Relaxed structures: TiSnSe4

Sheets with different numbers of (100) layers were taken from layered TiSnSe4, stacked as in the bulk. Indices refer to the conventional cell of the ordered crystal (P2/m). On the hexagonal axes of the simpler crystal in which Ti and Sn aren't told apart, (100) is of the type {0001}. Each sheet stands free in vacuum, and its atoms and in-plane lattice relaxed.

TiSnSe4 (P2/m), relaxed in LDA (CP2K):
{"group": "P2/m", "cell": {"a": 5.769, "b": 3.611, "c": 6.543, "beta": 90.61}, "sites": [["Se", "2m", 0.2661, 0, 0.6925], ["Se", "2n", 0.2597, 0.5, 0.1541], ["Sn", "1f", 0, 0.5, 0.5], ["Ti", "1a", 0, 0, 0]]}

A sheet of TiSnSe4 (P2/m), 1 layer, relaxed in PBE+D3(BJ) (VASP):
6
Lattice="3.5982 0 0 0 6.5587 0 0 0 16.1264" pbc="T T F"
Se 1.799 1.009 6.513
Se 0 4.529 6.473
Ti 0 0 8.063
Sn 1.799 3.279 8.063
Se 1.799 5.55 9.613
Se 0 2.03 9.653

A sheet of TiSnSe4 (P2/m), 1 layer, relaxed in LDA (CP2K):
6
Lattice="3.558 0 0 0 6.4585 0 0 0 16.1264" pbc="T T F"
Se 1.779 0.988 6.534
Se 0 4.457 6.5
Ti 0 0 8.063
Sn 1.779 3.229 8.063
Se 0 2.001 9.627
Se 1.779 5.471 9.592

A sheet of TiSnSe4 (P2/m), 2 layers, relaxed in PBE+D3(BJ) (VASP):
12
Lattice="3.5992 0 0 0 6.5651 0 0 0 21.9698" pbc="T T F"
Se 1.8 0.982 6.442
Se 0 4.603 6.389
Sn 1.8 3.264 7.892
Ti 0 0.021 8.081
Se 1.8 5.54 9.541
Se 0 2.098 9.55
Se 1.8 1.046 12.429
Se 0 4.488 12.42
Ti 0 0 13.889
Sn 1.8 3.322 14.078
Se 1.8 5.604 15.528
Se 0 1.983 15.581

A sheet of TiSnSe4 (P2/m), 2 layers, relaxed in LDA (CP2K):
12
Lattice="3.5667 0 0 0 6.4775 0 0 0 21.9698" pbc="T T F"
Se 0 4.54 6.45
Se 1.783 0.945 6.503
Sn 1.783 3.205 7.908
Ti 0 0.007 8.13
Se 0 2.073 9.553
Se 1.783 5.46 9.566
Se 1.783 1.038 12.404
Se 0 4.425 12.417
Ti 0 0.014 13.84
Sn 1.783 3.293 14.062
Se 0 1.959 15.52
Se 1.783 5.553 15.466
